Relaxed structures: InSb

In InSb, every In atom was replaced by Al or Ga. Each began in the structure of InSb, and the atoms and the lattice relaxed within its symmetry.

InSb (P63mc), relaxed in PBE (GPAW):
{"group": "P6_3mc", "cell": {"a": 4.661, "c": 7.67}, "sites": [["In", "2b", "1/3", "2/3", 0.012], ["Sb", "2b", "1/3", "2/3", 0.638]]}

InSb (P63mc), relaxed in BLYP (VASP):
{"group": "P6_3mc", "cell": {"a": 4.788, "c": 7.887}, "sites": [["In", "2b", "1/3", "2/3", 0.012], ["Sb", "2b", "1/3", "2/3", 0.638]]}

AlSb (P63mc), relaxed in PBE (GPAW):
{"group": "P6_3mc", "cell": {"a": 4.385, "c": 7.217}, "sites": [["Al", "2b", "1/3", "2/3", 0.0121], ["Sb", "2b", "1/3", "2/3", 0.6379]]}

GaSb (P63mc), relaxed in BLYP (VASP):
{"group": "P6_3mc", "cell": {"a": 4.484, "c": 7.392}, "sites": [["Ga", "2b", "1/3", "2/3", 0.0121], ["Sb", "2b", "1/3", "2/3", 0.6379]]}

GaSb (P63mc), relaxed in PBE+D3(BJ) (SIESTA):
{"group": "P6_3mc", "cell": {"a": 4.348, "c": 7.166}, "sites": [["Ga", "2b", "1/3", "2/3", 0.0119], ["Sb", "2b", "1/3", "2/3", 0.6381]]}

GaSb (P63mc), held on the lattice of InSb, relaxed in PBE (GPAW):
{"group": "P6_3mc", "cell": {"a": 4.661, "c": 7.67}, "sites": [["Ga", "2b", "1/3", "2/3", 0.0125], ["Sb", "2b", "1/3", "2/3", 0.6375]]}
